Relaxed structures: Ti3NiSi4

The amount of Ta in Ti3NiSi4 was varied, by putting it in place of one Ti atom (site 3 of 3) in cells of 32 and 16 atoms. In each cell the atoms and the lattice relaxed.

Ti3NiSi4 (Pmc21), relaxed in r2SCAN (GPAW):
{"group": "Pmc2_1", "cell": {"a": 3.639, "b": 9.584, "c": 6.515}, "sites": [["Ni", "2b", 0.5, 0.0636, 0.3093], ["Si", "2a", 0, 0.0351, 0.0363], ["Si", "2a", 0, 0.4466, 0.5418], ["Si", "2b", 0.5, 0.1846, 0.9636], ["Si", "2b", 0.5, 0.2912, 0.4553], ["Ti", "2a", 0, 0.1904, 0.6927], ["Ti", "2a", 0, 0.3012, 0.177], ["Ti", "2b", 0.5, 0.4361, 0.824]]}

Ta substituting for Ti (site 3 of 3) in Ti3NiSi4 (Pmc21), 8.33% Ta, relaxed in PBE (VASP):
32
Lattice="-7.3074 0 0 3.6537 0 6.5492 0 9.6235 0.0001" pbc="T T T"
Si -3.651 0.329 0.223
Si -0.003 0.329 0.223
Si -3.642 5.326 0.265
Si -0.012 5.326 0.265
Ti -3.659 2.903 1.165
Ti 0.006 2.903 1.165
Ti -3.648 7.789 1.272
Ti -0.006 7.789 1.272
Ni -5.481 0.6 2.003
Ni -1.827 0.601 2.002
Ta -5.481 5.425 2.137
Ti -1.827 5.419 2.13
Si -5.481 2.783 2.995
Si -1.827 2.785 2.979
Si -1.827 7.831 3.039
Si -5.481 7.866 3.04
Si -3.644 9.298 3.497
Si -0.01 9.298 3.497
Si -3.637 4.284 3.574
Si -0.017 4.284 3.574
Ti -3.659 6.719 4.432
Ti 0.005 6.719 4.432
Ti -3.65 1.834 4.547
Ti -0.003 1.834 4.547
Ni -1.827 9.021 5.279
Ni 1.827 9.02 5.282
Ti -1.827 4.204 5.416
Ti 1.827 4.204 5.398
Si -1.827 6.836 6.249
Si -1.827 1.784 6.313
Si 1.827 1.794 6.312
Si 1.827 6.839 6.261

Ta substituting for Ti (site 3 of 3) in Ti3NiSi4 (Pmc21), 16.7% Ta, relaxed in PBE (VASP):
16
Lattice="-3.6627 0 0 0 -0.001 -6.5429 0 -9.6219 -0.0015" pbc="T T T"
Si 0 -9.298 -6.324
Si 0 -4.294 -6.295
Ti 0 -6.716 -5.381
Ti 0 -1.838 -5.268
Ni -1.831 -9.022 -4.552
Ta -1.831 -4.197 -4.407
Si -1.831 -6.848 -3.557
Si -1.831 -1.759 -3.504
Si 0 -0.322 -3.052
Si 0 -5.355 -2.956
Ti 0 -2.908 -2.12
Ti 0 -7.788 -1.997
Ni -1.831 -0.604 -1.274
Ti -1.831 -5.419 -1.134
Si -1.831 -2.778 -0.3
Si -1.831 -7.837 -0.236

Ta substituting for Ti (site 3 of 3) in Ti3NiSi4 (Pmc21), 16.7% Ta, relaxed in r2SCAN (GPAW):
16
Lattice="-3.6547 0 0 0 0.0009 -6.5002 0 -9.5896 0.0013" pbc="T T T"
Si 0 -9.254 -6.263
Si 0 -4.274 -6.257
Ti 0 -6.69 -5.351
Ti 0 -1.826 -5.242
Ni -1.827 -8.978 -4.501
Ta -1.827 -4.175 -4.38
Si -1.827 -6.813 -3.538
Si -1.827 -1.741 -3.483
Si 0 -0.332 -3.012
Si 0 -5.338 -2.945
Ti 0 -2.9 -2.112
Ti 0 -7.763 -1.992
Ni -1.827 -0.616 -1.25
Ti -1.827 -5.407 -1.129
Si -1.827 -2.778 -0.301
Si -1.827 -7.825 -0.235
